Relaxed structures: Pd3InAs

One point defect at a time was put into Pd3InAs: Pd vacancy (site 6 of 6); In vacancy (site 1 of 2). The perfect cell has 30 atoms. Its lattice was held, and the atoms relaxed.

Pd3InAs (P1), relaxed in r2SCAN:
30
Lattice="-5.6893 -4.2961 -0.0354 0.8446 4.2961 -7.4027 5.6893 -8.5922 0.0353" pbc="T T T"
Pd 0.94 -4.294 -7.351
Pd -4.75 0.002 -7.386
Pd 0.94 0.002 -7.351
As -1.481 -4.295 -7.263
As -1.481 0.001 -7.263
As 4.209 -4.295 -7.227
Pd -0.873 -6.443 -6.247
Pd -0.873 -2.147 -6.247
Pd -0.873 2.149 -6.247
In 1.839 -6.443 -5.975
In -3.851 -2.147 -6.01
In 1.839 -2.147 -5.975
Pd -2.486 -4.296 -5.018
Pd 3.203 -4.296 -4.983
Pd -2.486 0 -5.018
Pd 0.378 -8.593 -4.485
Pd 0.378 -4.297 -4.485
Pd 0.378 -0.001 -4.485
In -1.003 -6.444 -3.527
In 4.686 -6.444 -3.491
In -1.003 -2.148 -3.527
Pd 1.926 -6.446 -3.196
Pd -3.763 -2.15 -3.231
Pd 1.926 -2.15 -3.195
Pd -1.945 -4.295 -2.257
Pd 3.744 -8.592 -2.222
As -4.46 -4.299 -2.173
Pd 3.744 -4.295 -2.222
As 1.229 -8.596 -2.137
As 1.229 -4.3 -2.137

A neutral Pd vacancy (site 6 of 6) in Pd3InAs (P1), 30-atom cell, relaxed in PBEsol:
29
Lattice="-5.5933 -4.1616 0.0077 0.8864 4.1624 -7.4896 5.594 -8.3243 -0.007" pbc="T T T"
Pd -4.55 -0.025 -7.458
As 4.155 -4.176 -7.355
Pd 0.818 0.02 -7.441
As -1.57 -4.172 -7.332
As -1.684 0.041 -7.342
Pd -0.765 -6.249 -6.316
Pd -0.891 -2.065 -6.297
Pd -0.789 2.088 -6.259
In 1.913 -6.169 -6.092
In 1.837 -2.115 -6.134
In -3.706 -2.111 -5.89
Pd 3.303 -4.126 -4.97
Pd -2.34 -4.256 -4.95
Pd -2.298 0.068 -4.909
Pd 0.458 -4.149 -4.678
Pd 0.556 -8.314 -4.629
Pd 0.466 -0.005 -4.589
In -1.102 -2.111 -3.567
In -0.875 -6.286 -3.528
In 4.791 -6.152 -3.507
Pd 1.968 -6.194 -3.273
Pd 1.925 -2.139 -3.306
As 1.334 -8.319 -2.209
Pd 3.859 -8.259 -2.201
As -4.43 -4.26 -2.211
Pd -1.911 -4.221 -2.197
As 1.026 -4.152 -2.166
Pd 3.591 -4.152 -2.21
Pd -0.014 -8.321 -0.121

A neutral In vacancy (site 1 of 2) in Pd3InAs (P1), 30-atom cell, relaxed in PBEsol:
29
Lattice="-5.5933 -4.1616 0.0077 0.8864 4.1624 -7.4896 5.594 -8.3243 -0.007" pbc="T T T"
As 4.221 -4.185 -7.425
Pd -4.517 0.003 -7.433
As -1.608 -0.011 -7.425
Pd 0.866 -0.017 -7.445
As -1.533 -4.114 -7.298
Pd -0.812 -6.245 -6.281
Pd -0.847 2.058 -6.264
In 1.813 -2.125 -6.082
Pd -0.914 -2.047 -6.149
In 1.872 -6.159 -6.038
In -3.739 -2.123 -5.978
Pd -2.379 -4.217 -4.96
Pd 3.277 -4.13 -4.978
Pd -2.37 0.025 -4.953
Pd 0.403 -4.107 -4.651
Pd 0.483 -8.337 -4.575
Pd 0.382 -0.041 -4.62
In -0.928 -6.264 -3.473
In 4.651 -6.224 -3.477
Pd -3.538 -2.148 -3.256
Pd 1.95 -2.046 -3.304
Pd 1.878 -6.212 -3.243
Pd -1.645 -3.963 -2.292
Pd -1.575 -0.232 -2.293
As 1.095 -0.045 -2.255
As 1.42 -8.381 -2.155
Pd 3.492 -4.163 -2.202
As 0.939 -4.021 -2.23
Pd -0.006 -8.322 -0.112

A neutral In vacancy (site 1 of 2) in Pd3InAs (P1), 30-atom cell, relaxed in r2SCAN:
29
Lattice="-5.6893 -4.2961 -0.0354 0.8446 4.2961 -7.4027 5.6893 -8.5922 0.0353" pbc="T T T"
Pd 1.224 -4.358 -7.377
Pd -4.512 0.02 -7.35
Pd 0.73 -0.001 -7.355
As 4.402 -4.352 -7.252
As -1.181 -4.171 -7.26
As -1.737 -0.02 -7.314
Pd -0.808 -6.429 -6.316
Pd -0.963 2.094 -6.177
In -3.894 -2.225 -5.981
Pd -0.994 -2.068 -6.037
In 1.759 -2.101 -6.031
In 1.834 -6.438 -5.77
Pd -2.47 -4.357 -5.113
Pd 3.224 -4.211 -5.046
Pd -2.504 -0.01 -4.874
Pd 0.326 -4.245 -4.591
Pd 0.306 0.031 -4.552
Pd 0.376 -8.684 -4.409
In -1.094 -6.512 -3.54
In 4.49 -6.413 -3.393
Pd -3.511 -2.254 -3.292
Pd 1.872 -2.063 -3.28
Pd 1.646 -6.411 -3.047
As -4.534 -4.276 -2.301
Pd -1.745 -4.205 -2.341
Pd -1.528 -0.221 -2.25
As 1.612 -8.732 -2.18
Pd 3.333 -4.278 -2.233
As 0.844 -4.065 -2.198
